Computed properties of ZnCdAl4O8 (Amm2)

This crystal was derived from ZnAl2O4 (Cmcm; itself made from MgAl2O4 by substitution) by replacing 50% of the Zn by Cd in an ordered pattern.

VASP relaxed the cell in PBEsol, with PBE PAW potentials (O, Al, Zn, Cd), a 520 eV cutoff, Gaussian smearing of 0.02 eV. A copy was also relaxed with the machine-learned potential SevenNet-0.

Computing times, on virtual CPUs of a shared server
Method | k-points | One run
PBEsol (VASP) | 9×9×3 | 3.6 min on 1 CPU
SevenNet-0 | n/a | 1 s on 1 CPU
One run is the wall time to compute the 14-atom cell from scratch, at fixed geometry with those k-points, plus any analysis of its bands, orbitals and charges, which differs between methods.

data_ZnCdAl4O8
_symmetry_space_group_name_H-M 'Amm2'
_symmetry_Int_Tables_number 38
_cell_length_a 9.634
_cell_length_b 2.831
_cell_length_c 9.343
_cell_angle_alpha 90
_cell_angle_beta 90
_cell_angle_gamma 90
loop_
_atom_site_label
_atom_site_fract_x
_atom_site_fract_y
_atom_site_fract_z
O1 0.3629 0 0.769
O2 0.1539 0 0.2356
O3 0.5 0 0.0484
O4 0.2525 0 0.5014
O5 0 0 0.9301
Al1 0.3271 0 0.1362
Al2 0.1832 0 0.8665
Cd1 0 0 0.6144
Zn1 0.5 0 0.3896

Al has 6 O at 1.86 to 2.03 Å; Zn has 6 O at 2.05 to 2.24 Å; Cd has 6 O at 2.23 to 2.34 Å.

At 0 K, SevenNet-0 finds it unstable against strain. Its PBEsol energy of mixing from ZnAl2O4 and CdAl2O4 in the Cmcm structure is +5 meV/atom.

Property | PBEsol | SevenNet-0
Band gap (eV) | 2.90 | n/a
Formation energy (eV/atom) | −2.509 | −2.434
Volume per atom (Å³) | 9.10 | 9.38
Harmonic-mean electron mass (m_e) | 0.312 | n/a

In PBEsol the gap is indirect; the valence edge is mainly O p.